Computed properties of LiCa4GaAs4 (Cm)

The starting structure is that of Ba2CdAs2 (Cmc2_1), with Ba replaced by Ca and Cd replaced by equal parts of Li and Ga in one ordered arrangement.

We optimised the atoms and lattice with plane-wave PBE in our DFT code, keeping the symmetry. We then ran the hybrid HSE06@PBE (GPAW) on the result. For comparison we relaxed it with the machine-learned potential PET-OMat-S.

Computing times, on virtual CPUs of a shared Intel Xeon (Granite Rapids) server
Method | k-points | One run
PBE (our DFT code) | 6×3×6 | 50 s on 1 CPU
rSCAN (VASP) | 6×3×6 | not given
HSE06@PBE (GPAW) | 3×2×3 | not given
PET-OMat-S | n/a | under 1 s on 1 CPU
One run is the wall time to compute the 10-atom cell from scratch, at fixed geometry with those k-points, plus any analysis of its bands, orbitals and charges, which differs between methods.

data_LiCa4GaAs4
_symmetry_space_group_name_H-M 'Cm'
_symmetry_Int_Tables_number 8
_cell_length_a 16.031
_cell_length_b 4.237
_cell_length_c 7.226
_cell_angle_alpha 90
_cell_angle_beta 90.3
_cell_angle_gamma 90
loop_
_atom_site_label
_atom_site_fract_x
_atom_site_fract_y
_atom_site_fract_z
Li1 0.9019 0 0.0718
Ca1 0.7105 0 0.9005
Ca2 0.3008 0 0.3888
Ca3 0.5249 0 0.219
Ca4 0.4633 0 0.7432
Ga1 0.0901 0 0.5871
As1 0.9409 0 0.4445
As2 0.0693 0 0.9355
As3 0.6694 0 0.4803
As4 0.3288 0 0.9975

Ga has 4 As at 2.54 to 2.60 Å.

At 0 K, PBE finds no imaginary vibration at the zone centre.

Property | Method and value
Band gap (eV) | PBE gives 0.25, HSE06@PBE gives 0.80
Formation energy (eV/atom) | PBE gives −1.004, PET-OMat-S gives −0.993
Volume per atom (Å³) | PBE gives 24.54, PET-OMat-S gives 24.64
Bulk modulus (GPa) | PBE gives 42, PET-OMat-S gives 41
Shear modulus (GPa) | PBE gives 26, PET-OMat-S gives 25
Highest TO phonon at Γ (cm⁻¹) | PBE gives 457, PET-OMat-S gives 453

The PBE gap is so narrow that the bands may be crossed or inverted.